Relaxed structures: HfZr4N4

In HfZr4N4, every Zr atom was replaced by Mo or Ta. Each began in the structure of HfZr4N4, and the atoms and the lattice relaxed within its symmetry.

HfZr4N4 (I4/m), relaxed in PBEsol (Quantum ESPRESSO):
{"group": "I4/m", "cell": {"a": 7.146, "c": 4.596}, "sites": [["Hf", "2a", 0, 0, 0], ["N", "8h", 0.0991, 0.702, 0], ["Zr", "8h", 0.1058, 0.6915, 0.5]]}

HfMo4N4 (I4/m), unstable to distortion according to a learned potential, relaxed in PBEsol (Quantum ESPRESSO):
{"group": "I4/m", "cell": {"a": 6.777, "c": 4.233}, "sites": [["Hf", "2a", 0, 0, 0], ["Mo", "8h", 0.1001, 0.726, 0.5], ["N", "8h", 0.0912, 0.686, 0]]}

HfTa4N4 (I4/m), relaxed in PBEsol (Quantum ESPRESSO):
{"group": "I4/m", "cell": {"a": 6.908, "c": 4.354}, "sites": [["Hf", "2a", 0, 0, 0], ["N", "8h", 0.0924, 0.6922, 0], ["Ta", "8h", 0.0964, 0.7114, 0.5]]}

HfTa4N4 (I4/m), held on the lattice of HfZr4N4, relaxed in r2SCAN (VASP):
{"group": "I4/m", "cell": {"a": 7.171, "c": 4.663}, "sites": [["Hf", "2a", 0, 0, 0], ["N", "8h", 0.0909, 0.6917, 0], ["Ta", "8h", 0.0879, 0.7164, 0.5]]}

HfTa4N4 (I4/m), held on the lattice of HfZr4N4, relaxed in PBEsol (Quantum ESPRESSO):
{"group": "I4/m", "cell": {"a": 7.146, "c": 4.596}, "sites": [["Hf", "2a", 0, 0, 0], ["N", "8h", 0.1021, 0.7014, 0], ["Ta", "8h", 0.0902, 0.6921, 0.5]]}
